Relaxed structures: FeCo5Pt4

In FeCo5Pt4, a fraction x of the Co atoms was replaced by Mn. Every composition used one cell of 10 atoms with 5 of these sites, and the atoms and the lattice relaxed.

FeCo5Pt4 (Amm2), spin-polarized, relaxed in PBEsol:
{"group": "Amm2", "cell": {"a": 4.24, "b": 2.662, "c": 22.424}, "sites": [["Co", "2a", 0, 0, 0.1423], ["Co", "2a", 0, 0, 0.3256], ["Co", "2b", 0.5, 0, 0.2603], ["Co", "2b", 0.5, 0, 0.466], ["Co", "2b", 0.5, 0, 0.6722], ["Fe", "2a", 0, 0, 0.7345], ["Pt", "2a", 0, 0, 0.5363], ["Pt", "2a", 0, 0, 0.9299], ["Pt", "2b", 0.5, 0, 0.0749], ["Pt", "2b", 0.5, 0, 0.858]]}

FeCo5Pt4 (Amm2), spin-polarized, relaxed in r2SCAN:
{"group": "Amm2", "cell": {"a": 4.299, "b": 2.747, "c": 22.134}, "sites": [["Co", "2a", 0, 0, 0.1449], ["Co", "2a", 0, 0, 0.3279], ["Co", "2b", 0.5, 0, 0.2555], ["Co", "2b", 0.5, 0, 0.4657], ["Co", "2b", 0.5, 0, 0.671], ["Fe", "2a", 0, 0, 0.7371], ["Pt", "2a", 0, 0, 0.5396], ["Pt", "2a", 0, 0, 0.9305], ["Pt", "2b", 0.5, 0, 0.0725], ["Pt", "2b", 0.5, 0, 0.8552]]}

FeMn2Co3Pt4 (Amm2), spin-polarized, unstable to distortion according to a learned potential, relaxed in r2SCAN:
{"group": "Amm2", "cell": {"a": 4.377, "b": 2.859, "c": 21.833}, "sites": [["Co", "2a", 0, 0, 0.6675], ["Co", "2a", 0, 0, 0.849], ["Co", "2b", 0.5, 0, 0.7472], ["Fe", "2a", 0, 0, 0.2564], ["Mn", "2b", 0.5, 0, 0.3371], ["Mn", "2b", 0.5, 0, 0.5424], ["Pt", "2a", 0, 0, 0.0653], ["Pt", "2a", 0, 0, 0.4502], ["Pt", "2b", 0.5, 0, 0.1484], ["Pt", "2b", 0.5, 0, 0.9365]]}

FeMn3Co2Pt4 (Amm2), spin-polarized, not the ground state, relaxed in r2SCAN:
{"group": "Amm2", "cell": {"a": 4.378, "b": 2.919, "c": 22.006}, "sites": [["Co", "2b", 0.5, 0, 0.245], ["Co", "2b", 0.5, 0, 0.6609], ["Fe", "2a", 0, 0, 0.746], ["Mn", "2a", 0, 0, 0.1498], ["Mn", "2a", 0, 0, 0.3425], ["Mn", "2b", 0.5, 0, 0.4566], ["Pt", "2a", 0, 0, 0.5501], ["Pt", "2a", 0, 0, 0.9393], ["Pt", "2b", 0.5, 0, 0.0639], ["Pt", "2b", 0.5, 0, 0.8458]]}

FeMn4CoPt4 (Amm2), spin-polarized, relaxed in r2SCAN (doubtful):
{"group": "Amm2", "cell": {"a": 4.415, "b": 2.983, "c": 21.799}, "sites": [["Co", "2b", 0.5, 0, 0.6511], ["Fe", "2a", 0, 0, 0.7497], ["Mn", "2a", 0, 0, 0.1548], ["Mn", "2a", 0, 0, 0.3473], ["Mn", "2b", 0.5, 0, 0.2433], ["Mn", "2b", 0.5, 0, 0.4504], ["Pt", "2a", 0, 0, 0.5579], ["Pt", "2a", 0, 0, 0.947], ["Pt", "2b", 0.5, 0, 0.0525], ["Pt", "2b", 0.5, 0, 0.8461]]}

FeMn5Pt4 (Amm2), spin-polarized, relaxed in r2SCAN (doubtful):
{"group": "Amm2", "cell": {"a": 4.505, "b": 2.887, "c": 23.026}, "sites": [["Fe", "2a", 0, 0, 0.2656], ["Mn", "2a", 0, 0, 0.6595], ["Mn", "2a", 0, 0, 0.8645], ["Mn", "2b", 0.5, 0, 0.3362], ["Mn", "2b", 0.5, 0, 0.5378], ["Mn", "2b", 0.5, 0, 0.7373], ["Pt", "2a", 0, 0, 0.0641], ["Pt", "2a", 0, 0, 0.4596], ["Pt", "2b", 0.5, 0, 0.1425], ["Pt", "2b", 0.5, 0, 0.933]]}
